Rb2LaSbTe3S (Pm)

This crystal was derived from Na2LaSbTe4 (P2/m) by replacing 25% of the Te by S in an ordered pattern, then replacing Na by Rb.

Our DFT code relaxed the cell in r2SCAN, with our DFT code's soft PAW datasets, plane waves to 500 eV, Gaussian smearing of 0.02 eV. That geometry also served for G0W0@r2SCAN (VASP). A copy was also relaxed with PBEsol (VASP).

Computing times, on virtual CPUs of a shared AMD EPYC server
Method | k-points | One run
r2SCAN (our DFT code) | 4×6×3 | 1.7 min on 1 CPU
r2SCAN (VASP) | 4×6×3 | not given
PBEsol (VASP) | 4×6×3 | not given
r2SCAN+D3(BJ)+SOC (our DFT code) | 4×6×3 | 1.9 min on 2 CPUs
mTASK (VASP) | 4×6×3 | not given
r2SCANh (VASP) | 2×3×2 | not given
HSE06 (our DFT code) | 2×4×2 | 2 min on 1 CPU
G0W0@r2SCAN (VASP) | 2×4×2 | not given
evGW@r2SCAN (VASP) | 2×2×2 | not given
One run is the wall time to compute the 8-atom cell from scratch, at fixed geometry with those k-points, plus any analysis of its bands, orbitals and charges, which differs between methods. Semilocal runs correct the energies, forces and stresses of HSE06 (our DFT code) for a coarse k-mesh, and a single run's time leaves them out.

The G0W0@r2SCAN gap is rough, as its basis and k-mesh aren't fully converged. Spin-orbit coupling is left out of the properties listed below, though the crystal holds Sb and Te. The formation energy's elemental references include the S8 molecule.

Property | r2SCAN | G0W0@r2SCAN | PBEsol
Band gap (eV) | 1.62 | 2.19 | 1.41
Formation energy (eV/atom) | −1.256 | n/a | −1.043
Volume per atom (Å³) | 37.72 | n/a | 35.89

In r2SCAN the gap is indirect; the valence edge is mainly Te p. evGW@r2SCAN tends to overestimate gaps. The self-consistent evGW@r2SCAN in the program VASP gives a band gap of 2.56 eV.

At 0 K, the machine-learned potential PET-OMat-S+D3(BJ) finds no imaginary vibration in a supercell of 16 atoms.

Monoclinic, Pm (No. 6), with a = 8.075 Å, b = 4.479 Å, c = 8.776 Å, β = 108.1°
Rb 1a (0.004, 0, 0.997), 1b (0.473, 1/2, 0.975)
Sb 1a (0.523, 0, 0.484)
S 1a (0.205, 0, 0.708)
Te 1a (0.757, 0, 0.297), 1b (0.276, 1/2, 0.296), 1b (0.729, 1/2, 0.707)
La 1b (0.033, 1/2, 0.536)

La has 2 S at 2.82 and 4 Te at 3.25 to 3.39 Å; Sb has 5 Te at 2.87 to 3.11 Å.